Computed properties of MgY5 (P4/mmm)

MgY5 was built from MgSc5 (P4/mmm) by replacing Sc by Y.

Method
Structure relaxed by r2SCAN in our DFT code. Relaxed separately: PBEsol (our DFT code).

Computing times, on virtual CPUs of a shared AMD EPYC server
Method | k-points | One run
r2SCAN (our DFT code) | 11×11×3 | 28 s on 1 CPU
PBEsol (our DFT code) | 11×11×3 | 18 s on 1 CPU
rSCAN (GPAW) | 11×11×3 | not given
HSE06 (our DFT code) | 9×9×3 | 33 s on 6 CPUs
One run is the wall time to compute the 6-atom cell from scratch, at fixed geometry with those k-points, plus any analysis of its bands, orbitals and charges, which differs between methods.

The plasma energy is the unscreened one, from the bands' slopes on the Fermi surface, which was sampled on a fine grid of its own, and not on the k-mesh. It is not the plasmon's energy, which is shifted by transitions between bands. Among metals that have been measured, Drude fits to optical data mostly come within 10% of such values for simple and noble metals. They are up to about 40% lower for transition metals and their compounds, and lower still for strongly correlated ones. The mean over directions is a root mean square, and can be far from the value in any one direction: here the values in the basal plane and along c differ by a factor of up to 1.5. The resistivity is only the part that phonons cause in a perfect, ordered crystal, by the Boltzmann equation with harmonic phonons and no thermal expansion. In tests, half of 74 compounds measured 1.1 to 2 times r2SCAN's value, or 1.2 to 2.1 times PBEsol's, in part from their defects. A quarter measured more, carbides often several times as much, and a few about a third less than was computed. With a mean free path under about 3 nm a real metal's resistivity begins to saturate. That is left out, and may be why PBEsol puts titanium's and vanadium's about 25% high. Vanadium's is 60% high in r2SCAN, which makes its coupling too strong. The mean over directions is the inverse of the mean conductivity, and is near a polycrystal's value.

Structure
Tetragonal, P4/mmm (No. 123), with a = 3.686 Å, c = 13.930 Å
Mg 1d (1/2, 1/2, 1/2)
Y 1a (0, 0, 0), 2g (0, 0, 0.3568), 2h (1/2, 1/2, 0.1775)

Stability
At 0 K, r2SCAN finds no imaginary vibration in a supercell of 192 atoms.

Properties
Property | r2SCAN | PBEsol
Formation energy (eV/atom) | −0.007 | −0.013
Volume per atom (Å³) | 31.55 | 29.53
Resistivity from phonons at 300 K (mean over directions), in μΩ cm | 113.5 | 70.6
Drude plasma energy (mean over directions), in eV | 2.61 | 3.30

It has no band gap in r2SCAN, and the states at the Fermi level are mainly Y d. It has none in HSE06 either.